Relaxed structures: Sb2SeTe2

One point defect at a time was put into strained Sb2SeTe2: Sb vacancy; Se-on-Sb antisite. The perfect cell has 35 atoms. Its lattice was held, and the atoms relaxed.

Sb2SeTe2 (R-3m), under +2% of biaxial strain in the (0001) plane, relaxed in PBE+D3(BJ) (VASP):
{"group": "R-3m", "cell": {"a": 4.272, "c": 28.665}, "sites": [["Sb", "6c", 0, 0, 0.1062], ["Se", "3b", 0, 0, 0.5], ["Te", "6c", 0, 0, 0.2871]]}

A neutral Sb vacancy in Sb2SeTe2 (R-3m), under +2% of biaxial strain in the (0001) plane, 35-atom cell, relaxed in PBE+D3(BJ) (VASP):
{"group": "R3", "cell": {"a": 11.302, "c": 28.665}, "sites": [["Sb", "3a", 0, 0, 0.6779], ["Sb", "9b", 0.0448, 0.2378, 0.344], ["Sb", "9b", 0.0467, 0.2417, 0.1338], ["Sb", "9b", 0.1354, 0.7045, 0.6786], ["Sb", "9b", 0.1447, 0.7211, 0.4664], ["Se", "3a", 0, 0, 0.0696], ["Se", "9b", 0.046, 0.2369, 0.738], ["Se", "9b", 0.1383, 0.7173, 0.0704], ["Te", "3a", 0, 0, 0.2843], ["Te", "3a", 0, 0, 0.8581], ["Te", "9b", 0.0467, 0.2379, 0.5241], ["Te", "9b", 0.0479, 0.2391, 0.9496], ["Te", "9b", 0.1391, 0.7096, 0.8591], ["Te", "9b", 0.1445, 0.7161, 0.2843]]}

A neutral Se-on-Sb antisite in Sb2SeTe2 (R-3m), under +2% of biaxial strain in the (0001) plane, 35-atom cell, relaxed in PBE+D3(BJ) (VASP):
35
Lattice="-2.136 -11.0988 0 -8.5439 7.3992 0 -6.4079 1.2332 -9.5548" pbc="T T T"
Te -8.569 0.236 -8.352
Te -8.543 -7.373 -8.187
Te -14.96 -3.678 -8.209
Te -10.606 -3.701 -8.192
Te -6.517 -3.713 -8.176
Te -12.831 0.012 -8.202
Te -10.712 3.767 -8.201
Se -8.563 -2.671 -6.81
Sb -10.655 1.251 -6.552
Sb -10.68 -6.211 -6.45
Sb -6.451 1.208 -6.543
Sb -6.429 -6.209 -6.433
Sb -12.828 -2.419 -6.438
Sb -12.834 4.987 -6.429
Se -6.394 -8.655 -4.755
Se -4.278 -4.895 -4.762
Se -10.676 -1.242 -4.805
Se -6.428 -1.216 -4.769
Se -10.754 6.172 -4.763
Se -8.546 -5.058 -4.689
Se -8.542 2.487 -4.747
Sb -4.231 -7.424 -3.08
Sb -6.402 -3.713 -3.054
Sb -10.689 -3.653 -3.038
Sb -8.536 -0.018 -3.041
Sb -4.358 -0.025 -3.018
Sb -10.702 3.694 -3.027
Sb -6.434 3.764 -3.006
Te -2.136 -6.183 -1.342
Te -6.352 -6.142 -1.301
Te -8.565 -2.477 -1.328
Te -4.295 -2.489 -1.302
Te -6.478 1.202 -1.259
Te -2.149 1.261 -1.303
Te -8.569 4.966 -1.31
